Relaxed structures: SnGe3Se8

In SnGe3Se8, one Se atom in 24 (site 4 of 4) was replaced by P, Te or I. All runs used one cell of 36 atoms, in which the atoms and the lattice relaxed.

SnGe3Se8 (C2), relaxed in r2SCAN:
{"group": "C2", "cell": {"a": 8.521, "b": 9.702, "c": 8.52, "beta": 90.04}, "sites": [["Ge", "2a", 0, 0.0047, 0], ["Ge", "4c", 0.2432, 0.75, 0.7573], ["Se", "4c", 0.0067, 0.6237, 0.7614], ["Se", "4c", 0.0138, 0.1294, 0.2397], ["Se", "4c", 0.2406, 0.8643, 0.5124], ["Se", "4c", 0.2414, 0.8824, 0.9915], ["Sn", "2b", 0, 0.4955, 0.5]]}

P substituting for Se (site 4 of 4) in SnGe3Se8 (C2), 1 in 24, spin-polarized, relaxed in r2SCAN:
36
Lattice="-0.0244 -9.7852 -0.0217 -4.191 4.8632 -8.4335 8.4437 0.0019 -8.4629" pbc="T T T"
Se 4.319 -3.635 -14.88
Se 4.215 1.177 -14.882
Ge 2.203 2.409 -14.848
Se 2.225 3.532 -12.77
Sn 4.247 -0.069 -12.654
Se 6.269 -6.244 -12.632
Se 2.042 -1.347 -12.595
Ge 6.269 -7.34 -10.547
Se 0.05 -3.708 -10.462
Se 4.12 -3.645 -10.507
Ge 2.054 -2.468 -10.515
Se -0.137 1.228 -10.505
Se 4.293 1.195 -10.444
Se 6.278 -6.058 -8.546
Ge 4.227 -4.861 -8.47
Se 2.058 -1.171 -8.526
Ge 0.015 0.036 -8.461
Se -2.113 3.735 -8.514
Se 2.173 -6.053 -8.412
Ge -4.19 -4.874 -8.445
Se -2.034 -1.171 -8.406
Se 6.425 -1.166 -8.411
Se 4.147 -8.581 -6.462
Se -0.058 -3.719 -6.451
Ge 2.142 -7.338 -6.415
Se 4.329 -3.634 -6.437
Ge -2.054 -2.474 -6.409
Se 0.101 1.265 -6.43
Se 2.19 -6.215 -4.34
Se -1.98 -1.351 -4.325
Sn 0.003 -4.887 -4.168
Sn 4.205 -0.054 -4.222
Se 2.002 -1.337 -4.145
Se -0.113 -8.526 -2.053
Ge 1.975 -2.461 -2.055
P -0.021 -3.642 -1.963

P substituting for Se (site 4 of 4) in SnGe3Se8 (C2), 1 in 24, spin-polarized, relaxed in PBEsol:
36
Lattice="-0.0217 -9.9392 -0.0212 -4.0173 4.9402 -8.1372 8.097 0.0002 -8.1682" pbc="T T T"
Se 4.119 1.146 -14.415
Se 4.074 -3.69 -14.265
Ge 2.142 2.441 -14.273
Se 5.976 -6.416 -12.312
Se 1.919 -1.38 -12.22
Sn 4.128 -0.104 -12.174
Se 2.254 3.593 -12.212
Sn 0.038 4.865 -12.184
Ge 6.034 -7.453 -10.198
Se 4.016 -3.693 -10.197
Se -0.211 1.202 -10.237
Ge 1.955 -2.501 -10.135
Se -0.033 -3.772 -10.004
Se 4.082 1.194 -9.976
Se 6.193 -6.066 -8.261
Se 2.076 -6.164 -8.165
Ge 4.104 -4.917 -8.16
Se 2.053 -1.146 -8.182
Ge 0.001 0.054 -8.167
Se -1.972 3.761 -8.187
Ge -4.015 -4.942 -8.119
Se -2.03 -1.184 -8.113
Se 6.088 -1.184 -8.121
Se -0.002 -3.876 -6.378
Se 4.057 -8.726 -6.281
Ge 2.072 -7.447 -6.155
Ge -1.936 -2.553 -6.166
Se 0.013 1.328 -6.158
Se 4.091 -3.684 -6.129
Se 2.197 -6.279 -4.102
Se -1.733 -1.421 -4.064
Se 1.867 -1.378 -4.107
Sn -0.004 -4.958 -4.046
Se -0.02 -8.674 -2.028
P -0.369 -3.476 -2.046
Ge 1.745 -2.509 -2.007

P substituting for Se (site 4 of 4) in SnGe3Se8 (C2), 1 in 24, spin-polarized, relaxed in HSE06:
36
Lattice="-0.0213 -9.7433 -0.0191 -4.2464 4.8463 -8.5351 8.5399 0.0014 -8.5574" pbc="T T T"
Se 4.39 -3.62 -15.073
Se 4.232 1.179 -15.026
Se 2.21 3.519 -12.944
Sn 4.288 -0.061 -12.804
Se 6.368 -6.217 -12.746
Se 2.091 -1.342 -12.717
Ge 6.341 -7.309 -10.661
Se 0.071 -3.69 -10.614
Se 4.142 -3.627 -10.6
Ge 2.078 -2.456 -10.636
Se -0.161 1.223 -10.601
Se 4.359 1.191 -10.595
Se 6.32 -6.032 -8.661
Ge 4.272 -4.838 -8.564
Se 2.052 -1.164 -8.647
Ge 0.009 0.036 -8.558
Se -2.167 3.729 -8.641
Se 2.218 -6.022 -8.483
Ge -4.243 -4.848 -8.545
Se -2.04 -1.162 -8.473
Se 6.521 -1.159 -8.484
Se 4.172 -8.543 -6.507
Ge 2.164 -7.306 -6.489
Se -0.081 -3.695 -6.492
Se 4.402 -3.618 -6.533
Ge -2.082 -2.459 -6.479
Ge 6.464 -2.442 -6.489
Se 0.123 1.26 -6.529
Se 2.184 -6.192 -4.411
Se -2.046 -1.343 -4.396
Sn 4.254 -0.051 -4.273
Sn 0.003 -4.869 -4.223
Se 2.058 -1.334 -4.169
Ge 2.014 -2.447 -2.079
Se -0.137 -8.486 -2.048
P 0.022 -3.644 -2.011

Te substituting for Se (site 4 of 4) in SnGe3Se8 (C2), 1 in 24, relaxed in r2SCAN:
36
Lattice="-0.0216 -9.7348 -0.0228 -4.2803 4.8383 -8.5708 8.5396 -0.0012 -8.561" pbc="T T T"
Se 4.373 -3.588 -15.096
Se 4.172 1.171 -15.109
Se 2.19 3.496 -12.961
Sn 4.249 -0.066 -12.875
Sn 0.003 4.812 -12.863
Se 6.285 -6.295 -12.807
Se 2.043 -1.344 -12.758
Ge 6.294 -7.345 -10.69
Se 0.053 -3.679 -10.654
Ge 2.066 -2.451 -10.671
Se 4.135 -3.629 -10.634
Se 4.308 1.155 -10.632
Se -0.095 1.277 -10.593
Ge -2.161 2.463 -10.604
Se 6.264 -6.064 -8.682
Se 2.054 -1.179 -8.666
Ge -4.281 -4.813 -8.566
Ge 4.234 -4.831 -8.586
Ge 0.009 0.028 -8.575
Se -2.178 3.781 -8.621
Se 2.179 -6.017 -8.506
Se -2.049 -1.159 -8.498
Se 6.49 -1.095 -8.451
Se 4.206 -8.538 -6.555
Ge 2.183 -7.325 -6.522
Se -0.077 -3.689 -6.538
Se 4.375 -3.61 -6.546
Ge -2.078 -2.444 -6.503
Ge 6.445 -2.43 -6.487
Se 0.145 1.217 -6.522
Se 2.171 -6.232 -4.432
Se -2.075 -1.324 -4.421
Sn -0.056 -4.982 -4.336
Se 2.078 -1.299 -4.139
Se -0.154 -8.478 -2.059
Te -0.083 -3.678 -1.928

Te substituting for Se (site 4 of 4) in SnGe3Se8 (C2), 1 in 24, relaxed in PBEsol:
36
Lattice="-0.0194 -9.815 -0.0239 -4.1537 4.8772 -8.3135 8.2883 -0.0041 -8.3063" pbc="T T T"
Se 4.11 1.173 -14.727
Se 4.197 -3.618 -14.58
Se 6.047 -6.359 -12.503
Sn 4.127 -0.077 -12.495
Se 2.182 3.513 -12.502
Se 1.915 -1.353 -12.447
Ge 6.102 -7.408 -10.385
Se 4.077 -3.646 -10.377
Ge 2.002 -2.471 -10.365
Se 0.001 -3.725 -10.275
Se 4.119 1.156 -10.255
Se -0.047 1.292 -10.34
Ge -2.113 2.483 -10.297
Se 6.137 -6.104 -8.387
Se 2.044 -1.188 -8.364
Se 2.052 -6.061 -8.304
Ge 4.105 -4.862 -8.334
Ge -4.146 -4.844 -8.307
Se -2.061 -1.155 -8.273
Ge 0.002 0.034 -8.323
Se -2.045 3.823 -8.325
Se 6.248 -1.102 -8.247
Se 4.149 -8.617 -6.434
Se -0.003 -3.728 -6.394
Ge 2.131 -7.388 -6.33
Se 4.193 -3.64 -6.289
Ge -2 -2.469 -6.292
Ge 6.262 -2.451 -6.287
Se 0.092 1.228 -6.268
Se 2.179 -6.296 -4.235
Sn -0.045 -5.036 -4.198
Se -1.952 -1.349 -4.204
Sn 4.152 -0.035 -4.171
Se 1.942 -1.307 -4.087
Se -0.094 -8.541 -2.058
Te -0.143 -3.73 -1.787

Te substituting for Se (site 4 of 4) in SnGe3Se8 (C2), 1 in 24, relaxed in HSE06:
36
Lattice="-0.0236 -9.7201 -0.0253 -4.3234 4.8281 -8.6456 8.6159 -0.0016 -8.6311" pbc="T T T"
Se 4.419 -3.583 -15.253
Se 4.189 1.169 -15.208
Se 2.175 3.485 -13.093
Sn 4.287 -0.068 -12.982
Sn -0.002 4.803 -12.97
Se 6.364 -6.288 -12.896
Se 2.087 -1.344 -12.847
Ge 6.351 -7.335 -10.782
Se 0.067 -3.672 -10.773
Ge 2.081 -2.449 -10.762
Se 4.145 -3.627 -10.705
Se 4.367 1.151 -10.746
Se -0.119 1.277 -10.658
Ge -2.183 2.457 -10.692
Se 6.306 -6.048 -8.782
Se 2.047 -1.179 -8.76
Ge 4.273 -4.826 -8.66
Se -2.225 3.775 -8.714
Se 2.221 -6.01 -8.559
Ge -4.329 -4.81 -8.647
Se -2.052 -1.153 -8.554
Ge 0.006 0.027 -8.645
Se 6.572 -1.102 -8.509
Se 4.222 -8.522 -6.582
Ge 2.196 -7.315 -6.577
Se -0.111 -3.691 -6.574
Se 4.436 -3.608 -6.624
Ge -2.11 -2.444 -6.565
Se 0.166 1.212 -6.596
Ge 6.502 -2.429 -6.543
Se 2.155 -6.222 -4.489
Se -2.126 -1.335 -4.48
Sn -0.065 -4.973 -4.373
Se 2.124 -1.297 -4.151
Se -0.179 -8.469 -2.062
Te -0.06 -3.672 -1.969

I substituting for Se (site 4 of 4) in SnGe3Se8 (C2), 1 in 24, relaxed in r2SCAN:
36
Lattice="-0.0145 -9.712 -0.0659 -4.2911 4.7933 -8.7399 8.4367 -0.0433 -8.6914" pbc="T T T"
Ge 4.118 -4.813 -17.443
Se 4.235 -3.609 -15.408
Se 4.109 1.096 -15.35
Ge 2.086 2.317 -15.312
Se 2.068 3.349 -13.184
Sn 4.212 -0.131 -13.099
Se 6.168 -6.309 -13.033
Se 1.99 -1.399 -12.995
Ge 6.208 -7.355 -10.94
Se -0.008 -3.749 -10.915
Ge 1.999 -2.501 -10.909
Se 4.074 -3.668 -10.826
Se 4.271 1.023 -10.816
Se -0.19 1.222 -10.782
Ge -2.145 2.537 -10.694
Se 6.179 -6.116 -8.893
Se 2.007 -1.218 -8.908
Ge 4.171 -4.854 -8.766
Se 2.139 -6.074 -8.677
Se -2.097 -1.155 -8.684
Ge -0.029 -0.007 -8.74
Se -2.185 3.833 -8.73
Se 6.37 -1.096 -8.509
Se -0.139 -3.757 -6.926
Se 4.137 -8.669 -6.722
Ge 2.156 -7.364 -6.677
Se 4.313 -3.67 -6.698
Ge -2.084 -2.473 -6.717
Se 0.095 1.173 -6.691
Se 2.14 -6.289 -4.606
Sn -0.052 -4.854 -4.555
Se -2.026 -1.401 -4.6
Sn 4.21 -0.062 -4.357
Se 1.968 -1.321 -4.112
Se -0.123 -8.427 -2.097
I -0.063 -3.61 -1.699

I substituting for Se (site 4 of 4) in SnGe3Se8 (C2), 1 in 24, relaxed in PBEsol:
36
Lattice="-0.0202 -9.7951 -0.0454 -4.1557 4.8481 -8.453 8.1512 -0.0221 -8.3846" pbc="T T T"
Ge 3.963 -4.814 -16.84
Se 4.018 1.081 -14.925
Se 4.029 -3.604 -14.803
Ge 2.027 2.36 -14.782
Se 2.075 3.403 -12.662
Se 5.888 -6.286 -12.616
Se 1.83 -1.382 -12.6
Sn 4.058 -0.109 -12.641
Ge 5.994 -7.383 -10.544
Se 3.989 -3.671 -10.507
Ge 1.91 -2.501 -10.523
Se -0.157 1.234 -10.505
Se -0.071 -3.8 -10.423
Se 4.077 1.053 -10.351
Ge -2.115 2.552 -10.369
Se 6.009 -6.149 -8.492
Se 2.013 -1.179 -8.546
Se 1.973 -6.08 -8.393
Ge 4.011 -4.859 -8.446
Se -2.086 -1.149 -8.436
Ge -0.031 0.031 -8.442
Se -2.066 3.863 -8.409
Se 6.084 -1.078 -8.25
Se -0.071 -3.799 -6.783
Se 4.046 -8.74 -6.56
Ge -2.005 -2.488 -6.481
Ge 2.081 -7.405 -6.414
Se 4.102 -3.663 -6.384
Se 0.011 1.236 -6.401
Sn -0.043 -4.871 -4.398
Se -1.891 -1.421 -4.365
Se 2.128 -6.322 -4.336
Sn 4.074 -0.058 -4.203
Se 1.827 -1.338 -4.062
Se -0.048 -8.475 -2.074
I -0.167 -3.691 -1.596

I substituting for Se (site 4 of 4) in SnGe3Se8 (C2), 1 in 24, relaxed in HSE06:
36
Lattice="-0.0304 -9.696 -0.0832 -4.3697 4.7636 -8.8362 8.5261 -0.0446 -8.7559" pbc="T T T"
Ge 4.107 -4.82 -17.626
Se 4.223 -3.587 -15.61
Se 4.105 1.095 -15.46
Ge 2.067 2.291 -15.47
Se 2.021 3.32 -13.343
Se 6.183 -6.383 -13.171
Sn 4.234 -0.147 -13.225
Se 2.019 -1.408 -13.105
Ge 6.23 -7.381 -11.057
Se -0.024 -3.735 -11.075
Ge 1.995 -2.509 -11.019
Se 4.063 -3.677 -10.915
Se 4.32 0.968 -10.932
Se -0.192 1.244 -10.832
Ge -2.158 2.539 -10.771
Se 6.217 -6.097 -9.044
Se 1.98 -1.246 -9.009
Ge 4.204 -4.855 -8.856
Se -2.119 -1.15 -8.763
Ge -0.042 -0.02 -8.815
Se -2.253 3.851 -8.821
Se 2.172 -6.07 -8.746
Se 6.469 -1.106 -8.575
Se -0.256 -3.822 -6.983
Se 4.137 -8.639 -6.756
Se 4.383 -3.678 -6.789
Ge -2.17 -2.491 -6.813
Se 0.116 1.145 -6.762
Ge 2.145 -7.356 -6.746
Se 2.069 -6.279 -4.68
Se -2.114 -1.432 -4.691
Sn -0.154 -4.891 -4.612
Sn 4.262 -0.046 -4.385
Se 2.034 -1.295 -4.092
Se -0.18 -8.425 -2.126
I 0.05 -3.603 -1.737
